Trigonal TiIn2AlO6 from first principles

TiIn2AlO6 was derived from VIn2AlO6 (R3) by replacing V by Ti.

How was it computed?
Structure relaxed by r2SCAN in the program VASP. Relaxed separately: PBEsol (Quantum ESPRESSO) and the machine-learned potential CHGNet 0.3.0.

Computing times, on virtual CPUs of a shared Intel Xeon server
Method | k-points | One run
r2SCAN (VASP) | 7×7×7 | not given
PBEsol (Quantum ESPRESSO) | 7×7×7 | 2 min on 8 CPUs
r2SCAN-L (VASP) | 7×7×7 | not given
CHGNet 0.3.0 | n/a | under 1 s on 1 CPU
PBEsol+DMFT (w2dynamics) | 8×8×8 | not given
One run is the wall time to compute the 10-atom cell from scratch, at fixed geometry with those k-points, plus any analysis of its bands, orbitals and charges, which differs between methods. DMFT's k-points and times are for primitive cells, which can have fewer atoms, and one run covers its bands and all the iterations of its loop.

r2SCAN tends to overstate a metal's moments. r2SCAN often misses the gap of magnetic compounds like this one. The density of states is a broadened average over interpolated bands, and can be 20% or more from the value at the Fermi level itself. The spins were started parallel, and another order may lie lower.

Where are the atoms?
The crystal is trigonal (R3). Its primitive cell in extended XYZ format, in Å:
10
Lattice="2.627 1.5167 4.5815 -2.627 1.5167 4.5815 0 -3.0335 4.5815" pbc="T T T"
O 1.011 1.768 7.535
O 1.026 -1.759 7.535
O -2.037 -0.009 7.535
O -0.918 -1.217 5.178
O -0.595 1.403 5.178
O 1.513 -0.186 5.178
Al 0 0 3.909
Ti 0 0 10.748
In 0 0 13.742
In 0 0 6.914

What is known of its stability?
At 0 K, CHGNet 0.3.0 finds no imaginary vibration in a supercell of 80 atoms.

What does the calculation predict?
Formation energy (eV/atom): r2SCAN gives −2.485, PBEsol gives −2.278
Spin moment per atom (μB): r2SCAN gives 0.09, PBEsol gives 0.07
Volume per atom (Å³): r2SCAN gives 10.95, PBEsol gives 10.82, CHGNet 0.3.0 gives 11.22
Bulk modulus (GPa): CHGNet 0.3.0 gives 140
Density of states at E_F (states/eV per atom): r2SCAN gives 0.43, PBEsol gives 0.39

It has no band gap in r2SCAN, and the states at the Fermi level are mainly Ti d. The hybrid HSE06 in the program VASP has no result, as it failed a test of convergence. Dynamical mean-field theory (PBEsol+DMFT in w2dynamics; U = 4.6 eV and J = 0.57 eV on Ti d; a static U of 8 eV on O p) describes the paramagnet at 600 K. Such results depend on U and J, and some true Mott insulators stay metals. The paramagnet is a bad metal, in which d electrons of Ti scatter too strongly to form quasiparticles, so it has no mass enhancement. It has unscreened d moments of up to 1.0 μB.